Relaxed structures: PtNi2Cu3

One point defect at a time was put into PtNi2Cu3: Pt-on-Cu antisite (site 3 of 3); Ni-on-Pt antisite; O interstitial. The perfect cell has 36 atoms. Its lattice was held, and the atoms relaxed.

A neutral Pt-on-Cu antisite (site 3 of 3) in PtNi2Cu3 (Cm), 36-atom cell, spin-polarized, relaxed in PBEsol:
36
Lattice="4.2346 3.9067 4.9521 -4.2346 3.9067 -4.9521 -6.5827 -3.9067 5.0314" pbc="T T T"
Cu -6.769 2.607 -1.655
Pt -3.403 2.606 -0.812
Pt -3.403 5.207 -0.812
Cu -0.074 0 0.04
Cu -0.06 2.6 0.049
Cu -0.06 5.213 0.049
Cu -5.426 1.332 0.054
Cu -1.987 1.304 0.91
Cu -1.982 3.907 0.917
Cu -1.987 6.509 0.91
Pt -7.391 0 0.955
Ni 1.38 3.907 1.646
Ni -4.013 0 1.68
Ni 1.368 1.316 1.653
Ni -4.012 2.614 1.681
Ni 1.368 6.497 1.653
Ni -5.97 -1.32 2.502
Ni -0.581 0 2.47
Ni -5.97 1.32 2.502
Ni -0.574 2.605 2.469
Ni -0.574 5.209 2.469
Cu -2.535 1.3 3.297
Cu -7.928 2.607 3.339
Cu -2.525 3.907 3.304
Cu -7.923 0 3.402
Pt -4.624 -2.599 4.145
Pt -4.624 2.599 4.145
Pt 0.839 3.907 4.137
Pt -4.604 0 4.172
Cu -1.225 0 5.012
Cu -1.191 2.574 5.007
Cu -3.169 -1.284 5.878
Cu -3.169 1.284 5.878
Ni 0.222 1.293 6.633
Ni -1.759 0 7.43
Cu -3.693 1.3 8.291

A neutral Pt-on-Cu antisite (site 3 of 3) in PtNi2Cu3 (Cm), 36-atom cell, spin-polarized, relaxed in r2SCAN (doubtful):
36
Lattice="4.2443 3.9252 4.9717 -4.2443 3.9252 -4.9717 -6.6002 -3.9252 5.0532" pbc="T T T"
Ni -4.815 3.925 -2.494
Cu -6.79 2.624 -1.665
Pt -3.404 2.619 -0.807
Pt -3.404 5.231 -0.807
Cu -0.075 0 0.034
Cu -5.447 1.346 0.042
Cu -0.065 2.608 0.042
Cu -0.065 5.243 0.042
Cu -1.99 1.306 0.918
Cu -1.981 3.925 0.929
Cu -1.99 6.544 0.918
Pt -7.4 0 0.977
Ni -4.047 0 1.692
Ni 1.366 1.326 1.663
Ni -4.034 2.624 1.694
Ni 1.365 3.925 1.658
Ni 1.366 6.524 1.663
Ni -5.972 -1.348 2.505
Ni -5.972 1.348 2.505
Ni -0.563 2.608 2.474
Ni -5.993 3.925 2.486
Ni -0.563 5.243 2.474
Cu -2.545 1.301 3.307
Cu -2.531 3.925 3.318
Cu -7.935 0 3.422
Cu -7.95 2.626 3.352
Pt -4.634 -2.611 4.169
Pt -4.625 0 4.194
Pt -4.634 2.611 4.169
Pt 0.833 3.925 4.162
Cu -1.232 0 5.022
Cu -1.202 2.579 5.013
Cu -3.178 -1.284 5.903
Cu -3.178 1.284 5.903
Ni 0.21 1.301 6.665
Cu -3.706 1.299 8.324

A neutral Ni-on-Pt antisite in PtNi2Cu3 (Cm), 36-atom cell, spin-polarized, relaxed in PBEsol:
36
Lattice="4.2346 3.9067 4.9521 -4.2346 3.9067 -4.9521 -6.5827 -3.9067 5.0314" pbc="T T T"
Ni -2.851 2.619 -3.3
Cu -6.75 2.606 -1.656
Pt -3.414 2.656 -0.812
Cu -0.064 0 0.034
Cu -0.064 2.604 0.034
Cu -0.05 5.209 0.037
Cu -5.446 1.302 0.068
Cu -7.387 0 0.945
Cu -2.001 1.302 0.895
Cu -7.387 2.605 0.945
Cu -2.001 3.936 0.884
Cu -2.001 6.482 0.884
Ni -4.024 -0.013 1.678
Ni 1.377 1.302 1.678
Ni -4.024 2.618 1.678
Ni 1.383 3.892 1.652
Ni -5.987 -1.304 2.5
Ni -0.558 0.034 2.477
Ni -5.983 1.302 2.504
Ni -0.558 2.571 2.477
Ni -0.559 5.209 2.465
Cu -2.53 1.302 3.295
Cu -2.515 3.905 3.296
Cu -7.963 0.031 3.355
Cu -7.963 2.573 3.355
Ni 0.812 1.302 4.131
Pt 0.82 3.855 4.14
Pt -4.585 -2.604 4.18
Pt -4.587 -0.002 4.179
Pt -4.587 2.607 4.179
Cu -1.201 0.033 5.007
Cu -1.201 2.572 5.007
Cu -3.161 1.302 5.894
Ni 0.219 1.302 6.612
Ni -1.753 0.002 7.452
Cu -3.719 1.302 8.295

A neutral Ni-on-Pt antisite in PtNi2Cu3 (Cm), 36-atom cell, spin-polarized, relaxed in r2SCAN (doubtful):
36
Lattice="4.2443 3.9252 4.9717 -4.2443 3.9252 -4.9717 -6.6002 -3.9252 5.0532" pbc="T T T"
Ni -2.87 2.633 -3.306
Cu -6.768 2.617 -1.668
Pt -8.839 1.308 -0.765
Pt -3.42 2.673 -0.807
Cu -0.066 0.001 0.027
Cu -0.066 2.616 0.027
Cu -0.052 5.234 0.032
Cu -5.466 1.308 0.057
Cu -2.003 1.308 0.901
Cu -2.003 3.957 0.891
Cu -2.003 6.51 0.891
Cu -7.403 0 0.956
Cu -7.403 2.617 0.956
Ni -4.05 -0.014 1.69
Ni 1.368 1.308 1.7
Ni -4.05 2.631 1.69
Ni 1.374 3.909 1.666
Ni -5.987 -1.311 2.506
Ni -0.547 0.033 2.483
Ni -5.983 1.308 2.509
Ni -0.547 2.584 2.483
Ni -5.987 3.928 2.506
Ni -0.551 5.234 2.474
Cu -2.537 1.308 3.303
Cu -2.524 3.925 3.304
Cu -7.979 0.032 3.37
Cu -7.979 2.585 3.37
Pt -4.597 -0.002 4.205
Ni 0.81 1.308 4.151
Pt -4.597 2.619 4.205
Pt 0.825 3.869 4.165
Cu -1.215 0.032 5.017
Cu -1.215 2.584 5.017
Cu -3.168 1.308 5.925
Ni 0.203 1.308 6.633
Cu -3.728 1.308 8.329

A neutral O interstitial in PtNi2Cu3 (Cm), 36-atom cell, relaxed in PBEsol:
37
Lattice="4.2346 3.9067 4.9521 -4.2346 3.9067 -4.9521 -6.5827 -3.9067 5.0314" pbc="T T T"
Pt -3.402 2.604 -0.834
Cu -0.093 0 0.001
Cu -5.417 1.337 0.001
Cu -0.1 2.603 0.009
Cu -0.1 5.21 0.009
Cu -7.199 0 0.734
Cu -1.999 1.299 0.891
Cu -2.012 3.907 0.891
Cu -1.999 6.514 0.891
Ni -4.032 0 1.637
Ni 1.25 1.525 1.614
Ni 1.349 3.907 1.605
Ni 1.25 6.288 1.614
Ni -4.019 2.614 1.651
O -8.704 0 1.814
Ni -5.964 -1.323 2.426
Ni -5.964 1.323 2.426
Ni -0.615 0 2.462
Ni -0.648 2.645 2.465
Ni -0.648 5.168 2.465
Cu -2.565 -1.293 3.278
Cu -2.565 1.293 3.278
Cu -7.915 2.62 3.3
Cu -2.571 3.907 3.258
Cu -7.824 0 3.461
Pt -4.628 -2.599 4.124
Pt -4.645 0 4.141
Pt 0.832 1.303 4.118
Pt -4.628 2.599 4.124
Pt 0.85 3.907 4.093
Cu -1.224 0 4.979
Cu -1.182 2.57 4.953
Cu -3.165 -1.284 5.828
Cu -3.165 1.284 5.828
Ni 0.215 1.293 6.603
Ni -1.756 0 7.388
Cu -3.68 1.286 8.252

A neutral O interstitial in PtNi2Cu3 (Cm), 36-atom cell, relaxed in r2SCAN:
37
Lattice="4.2443 3.9252 4.9717 -4.2443 3.9252 -4.9717 -6.6002 -3.9252 5.0532" pbc="T T T"
Pt -3.413 2.615 -0.834
Cu -0.096 0 0.001
Cu -5.433 1.341 0.003
Cu -0.102 2.617 0.01
Cu -0.102 5.233 0.01
Cu -7.217 0 0.739
Cu -2.002 1.306 0.899
Cu -2.016 3.925 0.896
Cu -2.002 6.544 0.899
Ni -4.041 0 1.645
Ni 1.25 1.531 1.624
Ni 1.352 3.925 1.613
Ni 1.25 6.32 1.624
Ni -4.029 2.629 1.659
O -8.731 0 1.822
Ni -5.977 -1.33 2.433
Ni -5.977 1.33 2.433
Ni -0.62 0 2.473
Ni -0.651 2.661 2.473
Ni -0.651 5.189 2.473
Cu -2.569 -1.3 3.291
Cu -2.569 1.3 3.291
Cu -7.931 2.633 3.313
Cu -2.576 3.925 3.273
Cu -7.841 0 3.475
Pt -4.642 -2.611 4.139
Pt 0.832 1.31 4.138
Pt -4.642 2.611 4.139
Pt 0.855 3.925 4.11
Pt -4.657 0 4.159
Cu -1.231 0 5.001
Cu -1.189 2.584 4.975
Cu -3.173 -1.289 5.853
Cu -3.173 1.289 5.853
Ni 0.215 1.296 6.63
Ni -1.763 0 7.414
Cu -3.687 1.292 8.285
